Relaxed structures: BeSiN2

A uniaxial stress strained BeSiN2 along [001]. Positive strain is tensile. Indices refer to the conventional cell of the ordered crystal (I-42d). The atoms and the rest of the lattice relaxed, so that the only stress is the imposed one.

BeSiN2 (I-42d), -1.2% uniaxial strain along [001], relaxed in PBE (VASP):
{"group": "I-42d", "cell": {"a": 4.089, "c": 8.069}, "sites": [["Be", "4a", 0, 0, 0], ["N", "8d", 0.2455, 0.25, 0.625], ["Si", "4b", 0, 0, 0.5]]}

BeSiN2 (I-42d), +1.2% uniaxial strain along [001], relaxed in PBE (VASP):
{"group": "I-42d", "cell": {"a": 4.06, "c": 8.265}, "sites": [["Be", "4a", 0, 0, 0], ["N", "8d", 0.2452, 0.25, 0.625], ["Si", "4b", 0, 0, 0.5]]}

BeSiN2 (I-42d), +2.4% uniaxial strain along [001], relaxed in PBE (VASP):
{"group": "I-42d", "cell": {"a": 4.046, "c": 8.363}, "sites": [["Be", "4a", 0, 0, 0], ["N", "8d", 0.245, 0.25, 0.625], ["Si", "4b", 0, 0, 0.5]]}

BeSiN2 (I-42d), +2.4% uniaxial strain along [001], other dimensions held, relaxed in PBE (VASP):
{"group": "I-42d", "cell": {"a": 4.074, "c": 8.363}, "sites": [["Be", "4a", 0, 0, 0], ["N", "8d", 0.244, 0.25, 0.625], ["Si", "4b", 0, 0, 0.5]]}
